Relaxed structures: MnNi5Al

In MnNi5Al, every Mn atom was replaced by Fe or Re. Each began in the structure of MnNi5Al, and the atoms and the lattice relaxed within its symmetry.

MnNi5Al (started in P4/mmm), spin-polarized, not the ground state, relaxed in HSE06 (doubtful):
{"group": "I4/mmm", "cell": {"a": 5.244, "c": 12.746}, "sites": [["Al", "4d", 0, 0.5, 0.25], ["Mn", "2a", 0, 0, 0], ["Mn", "2b", 0, 0, 0.5], ["Ni", "4c", 0, 0.5, 0], ["Ni", "16m", 0.2488, 0.2488, 0.363]]}

FeNi5Al (started in P4/mmm), spin-polarized, not the ground state, relaxed in r2SCAN (doubtful):
{"group": "I4/mmm", "cell": {"a": 4.987, "c": 13.412}, "sites": [["Al", "4d", 0, 0.5, 0.25], ["Fe", "2a", 0, 0, 0], ["Fe", "2b", 0, 0, 0.5], ["Ni", "4c", 0, 0.5, 0], ["Ni", "16m", 0.249, 0.249, 0.3714]]}

ReNi5Al (P4/mmm), relaxed in r2SCAN:
{"group": "P4/mmm", "cell": {"a": 3.532, "c": 6.93}, "sites": [["Al", "1d", 0.5, 0.5, 0.5], ["Ni", "1c", 0.5, 0.5, 0], ["Ni", "4i", 0, 0.5, 0.2551], ["Re", "1a", 0, 0, 0]]}

ReNi5Al (P4/mmm), relaxed in HSE06:
{"group": "P4/mmm", "cell": {"a": 3.542, "c": 6.791}, "sites": [["Al", "1d", 0.5, 0.5, 0.5], ["Ni", "1c", 0.5, 0.5, 0], ["Ni", "4i", 0, 0.5, 0.2601], ["Re", "1a", 0, 0, 0]]}

ReNi5Al (P4/mmm), held on the lattice of MnNi5Al, relaxed in PBEsol:
{"group": "P4/mmm", "cell": {"a": 3.488, "c": 6.762}, "sites": [["Al", "1d", 0.5, 0.5, 0.5], ["Ni", "1c", 0.5, 0.5, 0], ["Ni", "4i", 0, 0.5, 0.2595], ["Re", "1a", 0, 0, 0]]}

ReNi5Al (P4/mmm), held on the lattice of MnNi5Al, relaxed in r2SCAN:
{"group": "P4/mmm", "cell": {"a": 3.536, "c": 6.751}, "sites": [["Al", "1d", 0.5, 0.5, 0.5], ["Ni", "1c", 0.5, 0.5, 0], ["Ni", "4i", 0, 0.5, 0.2595], ["Re", "1a", 0, 0, 0]]}
